Computed properties of Cs4AgI3 (Cmmm)

The starting structure is a calculated one from the Alexandria database (agm006021135).

Our DFT code relaxed the cell in r2SCAN, with our DFT code's soft PAW datasets, plane waves to 500 eV, Gaussian smearing of 0.02 eV. A copy was also relaxed with PBEsol (our DFT code) and the machine-learned potential PET-MAD-S 1.6+D3(BJ).

Computing times, on virtual CPUs of a shared AMD EPYC server
Method | k-points | One run
r2SCAN (our DFT code) | 3×3×5 | 64 s on 1 CPU
PBEsol (our DFT code) | 3×3×5 | 36 s on 1 CPU
r2SCAN+rVV10 (VASP) | 3×3×5 | not given
HSE06 (VASP) | 2×2×3 | not given
DSH (VASP) | 2×2×3 | not given
PET-MAD-S 1.6+D3(BJ) | n/a | under 1 s on 1 CPU
One run is the wall time to compute the 8-atom cell from scratch, at fixed geometry with those k-points, plus any analysis of its bands, orbitals and charges, which differs between methods. One run of DSH (VASP) leaves out the run for its permittivity.

Spin-orbit coupling is left out of the properties listed below, though the crystal holds I. The formation energy's elemental references include the I2 molecule.

The crystal is orthorhombic (Cmmm). Its primitive cell in POSCAR format:
Cs4AgI3
1.0
0 -7.7547 -5.4934
0 7.7547 -5.4934
5.4765 0 0
Ag I Cs
1 3 4
Direct
0.5 0.5 0.5
0 0 0.5
0 0.5 0
0.5 0 0
0.2523 0.2523 0
0.7477 0.7477 0
0.7484 0.2516 0.5
0.2516 0.7484 0.5

At 0 K, r2SCAN finds a vibration that is very soft or unstable, though BEEF-vdW in the program VASP finds no imaginary vibration at the zone centre.

Band gap (eV): r2SCAN gives 2.46, PBEsol gives 2.23
Formation energy (eV/atom): r2SCAN gives −1.380, PBEsol gives −1.210, PET-MAD-S 1.6+D3(BJ) gives −1.420
Volume per atom (Å³): r2SCAN gives 58.32, PBEsol gives 54.93, PET-MAD-S 1.6+D3(BJ) gives 55.67
Bulk modulus (GPa): PBEsol gives 9, PET-MAD-S 1.6+D3(BJ) gives 9

In r2SCAN the valence edge is mainly Ag s. The hybrid DSH in the program VASP disagrees on the band gap, giving 3.65 eV. BEEF-vdW in the program VASP disagrees on the volume per atom, giving 62.70 Å³.